Relaxed structures: Hf2ZrTiSi8

One point defect at a time was put into Hf2ZrTiSi8: Ti-on-Hf antisite (site 2 of 2); Zr-on-Hf antisite (site 2 of 2). The perfect cell has 24 atoms. Its lattice was held, and the atoms relaxed.

A neutral Ti-on-Hf antisite (site 2 of 2) in Hf2ZrTiSi8 (Pm), 24-atom cell, relaxed in LDA (VASP):
24
Lattice="0 7.2081 0 1.8193 0 -6.9736 -7.2885 -3.6041 -0.0428" pbc="T T T"
Hf -4.029 -1.796 -6.636
Hf -4.029 1.796 -6.636
Si -1.981 0 -6.102
Si -2.015 3.604 -6.091
Si 0.507 1.778 -5.42
Si 0.507 5.431 -5.42
Si -5.246 0 -5.082
Si -5.239 3.604 -5.103
Si -2.428 1.798 -4.365
Si -2.428 5.41 -4.365
Ti -0.507 0 -3.858
Ti -0.506 3.604 -3.86
Zr -4.932 -1.804 -3.155
Zr -4.932 1.804 -3.155
Si -2.871 0 -2.616
Si -2.89 3.604 -2.646
Si -0.381 1.776 -1.996
Si -0.381 5.432 -1.996
Si -6.149 0 -1.62
Si -6.144 3.604 -1.596
Si -3.368 1.778 -0.872
Si -3.368 5.43 -0.872
Ti -1.418 0 -0.369
Hf -1.401 3.604 -0.364

A neutral Zr-on-Hf antisite (site 2 of 2) in Hf2ZrTiSi8 (Pm), 24-atom cell, relaxed in LDA (VASP):
24
Lattice="0 7.2081 0 1.8193 0 -6.9736 -7.2885 -3.6041 -0.0428" pbc="T T T"
Hf -4.042 -1.802 -6.635
Hf -4.042 1.802 -6.635
Si -2.034 0 -6.091
Si -2.026 3.604 -6.093
Si 0.523 1.805 -5.371
Si 0.523 5.403 -5.371
Si -5.225 0 -5.076
Si -5.221 3.604 -5.072
Si -2.436 1.803 -4.368
Si -2.436 5.405 -4.368
Ti -0.516 0 -3.862
Ti -0.517 3.604 -3.862
Zr -4.931 -1.802 -3.159
Zr -4.931 1.802 -3.159
Si -2.898 0 -2.655
Si -2.892 3.604 -2.647
Si -0.338 1.806 -2.029
Si -0.338 5.403 -2.029
Si -6.117 0 -1.612
Si -6.113 3.604 -1.614
Si -3.407 1.807 -0.879
Si -3.407 5.401 -0.879
Zr -1.404 0 -0.365
Hf -1.405 3.604 -0.365
